Crystal record: WMoN2 (C2/c)

WMoN2 was built from WMoN2 (Cm; itself made from MoN by substitution) by rearranging the Mo and W atoms into a pattern of space group C2/c.

How was it computed?
Quantum ESPRESSO relaxed the cell in PBE, with GBRV 1.5 ultrasoft PBE pseudopotentials, cutoffs of 50 Ry for the orbitals and 400 Ry for the density, and Gaussian smearing of 0.1 eV. A copy was also relaxed with the machine-learned potential PET-MAD-S 1.6.

Computing times, on virtual CPUs of a shared server
Method | k-points | One run
PBE (Quantum ESPRESSO) | 6×6×5 | 2.1 min on 16 CPUs
PET-MAD-S 1.6 | n/a | under 1 s on 1 CPU
One run is the wall time to compute the 16-atom cell from scratch, at fixed geometry with those k-points, plus any analysis of its bands, orbitals and charges, which differs between methods.

A machine-learned potential finds that this structure, once disturbed, distorts and gains at least 10 meV per atom. The density of states is a broadened average over interpolated bands, and can be 20% or more from the value at the Fermi level itself.

Where are the atoms?
The crystal is monoclinic (C2/c). Its primitive cell in extended XYZ format, in Å:
16
Lattice="4.948 -2.8497 0.0016 4.9429 2.862 0.0022 -0.0042 0.0006 5.739" pbc="T T T"
N 5.756 -1.389 1.432
N 1.642 0.018 4.295
N 4.126 -1.39 4.295
N 5.764 1.451 1.427
N 8.248 0.043 1.428
N 4.134 1.449 4.29
N 6.578 0.042 4.302
N 3.312 0.019 1.42
Mo 2.474 -1.4 2.86
Mo 7.419 -1.394 2.862
Mo 4.946 -2.825 5.73
Mo 7.417 -1.394 5.731
W 4.948 -2.825 2.861
W 4.943 0.031 5.731
W 4.945 0.03 2.861
W 2.472 -1.4 5.729

What does the calculation predict?
Method | Formation energy (eV/atom) | Volume per atom (Å³) | Bulk modulus (GPa) | Density of states within 0.4 eV of E_F (states/eV per atom)
PBE | −0.309 | 10.13 | n/a | 0.45
PET-MAD-S 1.6 | −0.408 | 9.99 | 326 | n/a

It has no band gap in PBE, and the states at the Fermi level are mainly Mo d and W d.

What is known of its stability?
At 0 K, PET-MAD-S 1.6 finds it unstable, with imaginary vibration at the zone centre (down to 230i cm⁻¹). In PBE another ordering, of space group Cm, lies 11 meV/atom lower.